Relaxed structures: Hf3ZrN2

One point defect at a time was put into Hf3ZrN2: N vacancy (next to 5 Hf and 1 Zr); Zr vacancy; H interstitial. The perfect cell has 36 atoms. Its lattice was held, and the atoms relaxed.

Hf3ZrN2 (C2/m), relaxed in r2SCAN:
{"group": "C2/m", "cell": {"a": 11.806, "b": 3.241, "c": 11.221, "beta": 118.48}, "sites": [["Hf", "4i", 0.1272, 0, 0.4808], ["Hf", "4i", 0.1281, 0.5, 0.7304], ["Hf", "4i", 0.1282, 0, 0.9802], ["N", "4i", 0.2474, 0.5, 0.6213], ["N", "4i", 0.2491, 0, 0.8761], ["Zr", "4i", 0.1249, 0.5, 0.2281]]}

Hf3ZrN2 (C2/m), relaxed in PBEsol:
{"group": "C2/m", "cell": {"a": 11.711, "b": 3.218, "c": 11.152, "beta": 118.43}, "sites": [["Hf", "4i", 0.1277, 0, 0.481], ["Hf", "4i", 0.1286, 0.5, 0.7307], ["Hf", "4i", 0.1286, 0, 0.9807], ["N", "4i", 0.2482, 0.5, 0.6222], ["N", "4i", 0.2493, 0, 0.8759], ["Zr", "4i", 0.1263, 0.5, 0.2293]]}

A neutral N vacancy (next to 5 Hf and 1 Zr) in Hf3ZrN2 (C2/m), 36-atom cell, relaxed in r2SCAN:
35
Lattice="5.9029 4.8618 0.0035 -5.9029 4.8618 -0.0035 0.5453 -4.8618 9.8633" pbc="T T T"
Hf -1.609 3.241 0.198
Hf 4.302 4.907 0.228
Hf -1.601 6.438 0.224
N 2.292 1.606 1.245
N -3.602 3.241 1.225
N 2.292 4.876 1.245
Zr 0.259 8.103 2.246
Zr 0.245 1.62 2.252
Zr 0.245 4.863 2.252
Hf 2.936 3.241 2.641
Hf -2.951 1.621 2.671
Hf -2.951 4.861 2.671
N 0.951 -0.009 3.734
N 0.951 3.241 3.732
N 0.951 6.492 3.734
Hf -1.079 -0.001 4.728
Hf 4.824 1.621 4.732
Hf -1.064 3.241 4.759
Hf 1.626 1.624 5.128
Hf -4.291 3.241 5.122
Hf 1.626 4.858 5.128
N -0.409 -1.621 6.126
N -0.404 1.606 6.111
N -0.404 4.877 6.111
Hf 3.484 0.045 7.172
Hf -2.419 1.576 7.169
Hf 3.487 3.241 7.191
Zr 0.28 -3.247 7.608
Zr 0.28 0.006 7.608
Zr 0.333 3.241 7.59
N -1.751 -0.027 8.639
N 4.152 1.648 8.642
Hf 2.121 -1.621 9.687
Hf -3.72 0.011 9.674
Hf 2.183 1.61 9.678

A neutral N vacancy (next to 5 Hf and 1 Zr) in Hf3ZrN2 (C2/m), 36-atom cell, relaxed in PBEsol:
35
Lattice="5.8557 4.8269 0.0033 -5.8557 4.8269 -0.0033 0.5407 -4.8269 9.8076" pbc="T T T"
Hf -1.598 3.218 0.194
Hf 4.265 4.865 0.222
Hf -1.591 6.397 0.219
N 2.27 1.597 1.236
N -3.572 3.218 1.22
N 2.27 4.838 1.236
Zr 0.251 1.609 2.248
Zr 0.251 4.827 2.248
Zr 0.268 8.045 2.245
Hf 2.908 3.218 2.624
Hf -2.933 1.608 2.652
Hf -2.933 4.828 2.652
N 0.94 -0.008 3.706
N 0.94 3.218 3.703
N 0.94 6.443 3.706
Hf -1.065 0 4.705
Hf 4.791 1.608 4.708
Hf -1.052 3.218 4.734
Hf 1.609 1.613 5.096
Hf -4.26 3.218 5.091
Hf 1.609 4.823 5.096
N -0.406 -1.609 6.099
N -0.397 1.598 6.088
N -0.397 4.838 6.088
Hf 3.459 0.039 7.136
Hf -2.397 1.57 7.133
Hf 3.463 3.218 7.156
Zr 0.322 3.218 7.538
Zr 0.266 -3.225 7.553
Zr 0.266 0.007 7.553
N -1.734 -0.022 8.589
N 4.122 1.631 8.592
Hf 2.112 -1.609 9.635
Hf -3.686 0.01 9.622
Hf 2.169 1.599 9.626

A neutral Zr vacancy in Hf3ZrN2 (C2/m), 36-atom cell, relaxed in r2SCAN:
35
Lattice="5.9029 4.8618 0.0035 -5.9029 4.8618 -0.0035 0.5453 -4.8618 9.8633" pbc="T T T"
Hf -1.628 3.241 0.178
Hf 4.272 4.817 0.209
Hf -1.631 6.527 0.206
N 2.297 1.616 1.211
N -3.6 3.241 1.226
N 2.297 4.867 1.211
Zr 0.244 1.623 2.254
Zr 0.244 4.859 2.254
Zr 0.265 8.103 2.256
Hf -2.947 1.619 2.665
Hf 2.925 3.241 2.669
Hf -2.947 4.863 2.665
N 0.95 0.007 3.743
N 0.95 6.476 3.743
N 0.932 3.241 3.801
Hf -1.103 -0.022 4.702
Hf 4.8 1.643 4.705
Hf -1.063 3.241 4.811
Hf 1.589 1.584 5.133
Hf -4.27 3.241 5.132
Hf 1.589 4.898 5.133
N -0.44 1.545 6.062
N -0.44 4.938 6.062
N -0.398 -1.621 6.158
Hf 3.557 -0.047 7.21
Hf -2.346 1.667 7.207
Hf 3.564 3.241 7.229
Zr 0.302 -3.264 7.562
Zr 0.302 0.023 7.562
N -1.71 0.06 8.619
N 4.193 1.561 8.623
N -1.837 3.241 8.687
Hf 2.112 -1.621 9.663
Hf -3.698 0.015 9.692
Hf 2.205 1.606 9.695

A neutral Zr vacancy in Hf3ZrN2 (C2/m), 36-atom cell, relaxed in PBEsol:
35
Lattice="5.8557 4.8269 0.0033 -5.8557 4.8269 -0.0033 0.5407 -4.8269 9.8076" pbc="T T T"
Hf -1.615 3.218 0.171
Hf 4.236 4.784 0.197
Hf -1.62 6.479 0.193
N 2.276 1.606 1.207
N -3.575 3.218 1.218
N 2.276 4.83 1.207
Zr 0.252 1.616 2.255
Zr 0.252 4.82 2.255
Zr 0.272 8.045 2.254
Hf -2.932 1.608 2.644
Hf 2.899 3.218 2.649
Hf -2.932 4.827 2.644
N 0.94 0.006 3.714
N 0.94 6.43 3.714
N 0.922 3.218 3.757
Hf -1.088 -0.025 4.681
Hf 4.768 1.634 4.684
Hf -1.047 3.218 4.785
Hf 1.572 1.583 5.108
Hf -4.244 3.218 5.097
Hf 1.572 4.853 5.108
N -0.43 1.542 6.043
N -0.43 4.894 6.043
N -0.393 -1.609 6.125
Hf 3.537 -0.044 7.175
Hf -2.319 1.653 7.172
Hf 3.527 3.218 7.187
Zr 0.289 -3.244 7.513
Zr 0.289 0.026 7.513
N -1.699 0.053 8.571
N 4.156 1.556 8.575
N -1.809 3.218 8.633
Hf 2.097 -1.609 9.616
Hf -3.671 0.016 9.634
Hf 2.185 1.593 9.637

A neutral H interstitial in Hf3ZrN2 (C2/m), 36-atom cell, relaxed in r2SCAN:
37
Lattice="5.9029 4.8618 0.0035 -5.9029 4.8618 -0.0035 0.5453 -4.8618 9.8633" pbc="T T T"
Hf -1.64 3.241 0.118
Hf 4.256 4.893 0.104
Hf -1.647 6.451 0.1
N 2.285 1.632 1.15
N -3.626 3.241 1.159
N 2.285 4.85 1.15
H 4.412 3.241 1.273
Zr 0.232 1.621 2.184
Zr 0.232 4.861 2.184
Zr 0.256 8.103 2.196
Hf -2.966 1.615 2.59
Hf 2.893 3.241 2.617
Hf -2.966 4.868 2.59
N 0.937 -0.007 3.665
N 0.92 3.241 3.678
N 0.937 6.489 3.665
Hf -1.095 -0.001 4.673
Hf 4.808 1.622 4.676
Hf -1.086 3.241 4.679
Hf 1.599 1.621 5.059
Hf -4.298 3.241 5.058
Hf 1.599 4.862 5.059
N -0.429 -1.621 6.055
N -0.431 1.618 6.06
N -0.431 4.864 6.06
Hf 3.475 0.001 7.129
Hf -2.428 1.62 7.125
Hf 3.474 3.241 7.134
Zr 0.268 -3.239 7.541
Zr 0.268 -0.002 7.541
Zr 0.27 3.241 7.548
N -1.776 -0.012 8.562
N 4.127 1.632 8.565
N -1.777 3.241 8.588
Hf 2.117 -1.621 9.586
Hf -3.766 -0.002 9.596
Hf 2.137 1.623 9.599

A neutral H interstitial in Hf3ZrN2 (C2/m), 36-atom cell, relaxed in PBEsol:
37
Lattice="5.8557 4.8269 0.0033 -5.8557 4.8269 -0.0033 0.5407 -4.8269 9.8076" pbc="T T T"
Hf -1.63 3.218 0.114
Hf 4.216 4.854 0.1
Hf -1.64 6.409 0.097
N 2.26 1.618 1.146
N 2.26 4.818 1.146
N -3.599 3.218 1.152
H 4.388 3.218 1.269
Zr 0.24 1.611 2.184
Zr 0.24 4.825 2.184
Zr 0.264 8.045 2.195
Hf -2.949 1.604 2.573
Hf 2.866 3.218 2.593
Hf -2.949 4.832 2.573
N 0.926 -0.005 3.637
N 0.926 6.44 3.637
N 0.907 3.218 3.651
Hf -1.082 0 4.649
Hf 4.773 1.609 4.652
Hf -1.076 3.218 4.654
Hf 1.582 1.61 5.029
Hf -4.269 3.218 5.027
Hf 1.582 4.826 5.029
N -0.422 -1.609 6.031
N -0.423 1.607 6.035
N -0.423 4.829 6.035
Hf 3.453 0.001 7.094
Hf -2.403 1.608 7.09
Hf 3.451 3.218 7.095
Zr 0.256 -3.215 7.487
Zr 0.256 -0.003 7.487
Zr 0.257 3.218 7.492
N -1.76 -0.014 8.509
N 4.096 1.623 8.512
N -1.761 3.218 8.534
Hf 2.103 -1.609 9.536
Hf -3.731 -0.001 9.545
Hf 2.125 1.61 9.549
